Relaxed structures: GeSb2Se4

In GeSb2Se4 at 1 GPa, every Se atom was replaced by S or Te. Each began in the structure of GeSb2Se4, and the atoms and the lattice relaxed at 1 GPa within its symmetry.

GeSb2S4 (I-4m2), at 1 GPa, relaxed in PBEsol:
{"group": "I-4m2", "cell": {"a": 5.391, "c": 10.645}, "sites": [["Ge", "2a", 0, 0, 0], ["S", "4e", 0, 0, 0.2469], ["S", "4f", 0, 0.5, 0.0032], ["Sb", "2b", 0, 0, 0.5], ["Sb", "2d", 0, 0.5, 0.75]]}

GeSb2Te4 (I-4m2), at 1 GPa, relaxed in PBEsol:
{"group": "I-4m2", "cell": {"a": 5.978, "c": 11.773}, "sites": [["Ge", "2a", 0, 0, 0], ["Sb", "2b", 0, 0, 0.5], ["Sb", "2d", 0, 0.5, 0.75], ["Te", "4e", 0, 0, 0.2451], ["Te", "4f", 0, 0.5, 0.0081]]}
